Computed properties of Zr4Si7Ge (Cm)

Zr4Si7Ge was modelled from ZrSi2 (Cmcm) by replacing 12.5% of the Si by Ge in an ordered pattern.

The geometry is from r2SCAN (500 eV cutoff) under symmetry constraints. Values from PBEsol and the machine-learned potential PET-MAD-S 1.6 follow a separate relaxation.

Computing times, on virtual CPUs of a shared AMD EPYC server
Method | k-points | One run
r2SCAN | 6×6×4 | 86 s on 1 CPU
PBEsol | 6×6×4 | 49 s on 1 CPU
r2SCAN+SOC | 6×6×4 | 2.2 min on 2 CPUs
PET-MAD-S 1.6 | n/a | under 1 s on 1 CPU
One run is the wall time to compute the 12-atom cell from scratch, at fixed geometry with those k-points, plus any analysis of its bands, orbitals and charges, which differs between methods.

The density of states is a broadened average over interpolated bands, and can be 20% or more from the value at the Fermi level itself.

Property | Method and value
Formation energy (eV/atom) | r2SCAN gives −0.651, PBEsol gives −0.747, PET-MAD-S 1.6 gives −0.646
Volume per atom (Å³) | r2SCAN gives 16.95, PBEsol gives 16.48, PET-MAD-S 1.6 gives 16.96
Bulk modulus (GPa) | PBEsol gives 133, PET-MAD-S 1.6 gives 114
Density of states within 0.4 eV of E_F (states/eV per atom) | r2SCAN gives 0.27, PBEsol gives 0.28
Shear modulus (GPa) | PBEsol gives 99, PET-MAD-S 1.6 gives 88
Debye temperature from elasticity (K) | PBEsol gives 558, PET-MAD-S 1.6 gives 528

It has no band gap in r2SCAN, and the states at the Fermi level are mainly Zr d and Si p.

At 0 K, r2SCAN finds no imaginary vibration at the zone centre. Its r2SCAN energy of mixing from ZrSi2 and ZrGe2 in the Cmcm structure is +8 meV/atom.

The crystal is monoclinic, Cm (No. 8), with a = 7.405 Å, b = 7.351 Å, c = 7.698 Å, β = 103.9°. Its sites are Ge 2a (0.348, 0, 0.892); Si 2a (0.850, 0, 0.898), 4b (0.402, 0.252, 0.108), 2a (0.000, 0, 0.499), 2a (0.500, 0, 0.499), 4b (0.250, 0.250, 1/2); Zr 2a (0.178, 0, 0.213), 2a (0.678, 0, 0.214), 4b (0.071, 1/4, 0.785).